Relaxed structures: Ge3N4

In Ge3N4, every N atom was replaced by P, As or Sb. Each began in the structure of Ge3N4, and the atoms and the lattice relaxed within its symmetry.

Ge3N4 (Fd-3m), relaxed in rev-vdW-DF2 (VASP):
{"group": "Fd-3m", "origin": 2, "cell": {"a": 8.336}, "sites": [["Ge", "8a", 0.125, 0.125, 0.125], ["Ge", "16d", 0, 0, 0.5], ["N", "32e", 0.0083, 0.0083, 0.7417]]}

Ge3N4 (Fd-3m), relaxed in r2SCAN+SOC (our DFT code):
{"group": "Fd-3m", "origin": 2, "cell": {"a": 8.215}, "sites": [["Ge", "8a", 0.125, 0.125, 0.125], ["Ge", "16d", 0, 0, 0.5], ["N", "32e", 0.0081, 0.0081, 0.7419]]}

Ge3P4 (Fd-3m), relaxed in r2SCAN (our DFT code):
{"group": "Fd-3m", "origin": 2, "cell": {"a": 10.256}, "sites": [["Ge", "8a", 0.125, 0.125, 0.125], ["Ge", "16d", 0, 0, 0.5], ["P", "32e", 0.009, 0.009, 0.741]]}

Ge3P4 (Fd-3m), relaxed in PBEsol (our DFT code):
{"group": "Fd-3m", "origin": 2, "cell": {"a": 10.223}, "sites": [["Ge", "8a", 0.125, 0.125, 0.125], ["Ge", "16d", 0, 0, 0.5], ["P", "32e", 0.0087, 0.0087, 0.7413]]}

Ge3P4 (Fd-3m), relaxed in rev-vdW-DF2 (VASP):
{"group": "Fd-3m", "origin": 2, "cell": {"a": 10.363}, "sites": [["Ge", "8a", 0.125, 0.125, 0.125], ["Ge", "16d", 0, 0, 0.5], ["P", "32e", 0.0086, 0.0086, 0.7414]]}

Ge3P4 (Fd-3m), relaxed in r2SCAN+SOC (our DFT code):
{"group": "Fd-3m", "origin": 2, "cell": {"a": 10.257}, "sites": [["Ge", "8a", 0.125, 0.125, 0.125], ["Ge", "16d", 0, 0, 0.5], ["P", "32e", 0.0089, 0.0089, 0.7411]]}

Ge3As4 (Fd-3m), unstable to distortion according to a learned potential, relaxed in rev-vdW-DF2 (VASP):
{"group": "Fd-3m", "origin": 2, "cell": {"a": 10.888}, "sites": [["As", "32e", 0.0082, 0.0082, 0.7418], ["Ge", "8a", 0.125, 0.125, 0.125], ["Ge", "16d", 0, 0, 0.5]]}

Ge3As4 (Fd-3m), unstable to distortion according to a learned potential, relaxed in r2SCAN+SOC (our DFT code):
{"group": "Fd-3m", "origin": 2, "cell": {"a": 10.761}, "sites": [["As", "32e", 0.0086, 0.0086, 0.7414], ["Ge", "8a", 0.125, 0.125, 0.125], ["Ge", "16d", 0, 0, 0.5]]}

Ge3Sb4 (Fd-3m), unstable to distortion according to a learned potential, relaxed in r2SCAN (our DFT code):
{"group": "Fd-3m", "origin": 2, "cell": {"a": 11.688}, "sites": [["Ge", "8a", 0.125, 0.125, 0.125], ["Ge", "16d", 0, 0, 0.5], ["Sb", "32e", 0.0067, 0.0067, 0.7433]]}

Ge3Sb4 (Fd-3m), unstable to distortion according to a learned potential, relaxed in PBEsol (our DFT code):
{"group": "Fd-3m", "origin": 2, "cell": {"a": 11.61}, "sites": [["Ge", "8a", 0.125, 0.125, 0.125], ["Ge", "16d", 0, 0, 0.5], ["Sb", "32e", 0.0068, 0.0068, 0.7432]]}

Ge3Sb4 (Fd-3m), unstable to distortion according to a learned potential, relaxed in rev-vdW-DF2 (VASP):
{"group": "Fd-3m", "origin": 2, "cell": {"a": 11.775}, "sites": [["Ge", "8a", 0.125, 0.125, 0.125], ["Ge", "16d", 0, 0, 0.5], ["Sb", "32e", 0.0066, 0.0066, 0.7434]]}

Ge3Sb4 (Fd-3m), unstable to distortion according to a learned potential, relaxed in r2SCAN+SOC (our DFT code):
{"group": "Fd-3m", "origin": 2, "cell": {"a": 11.698}, "sites": [["Ge", "8a", 0.125, 0.125, 0.125], ["Ge", "16d", 0, 0, 0.5], ["Sb", "32e", 0.0068, 0.0068, 0.7432]]}
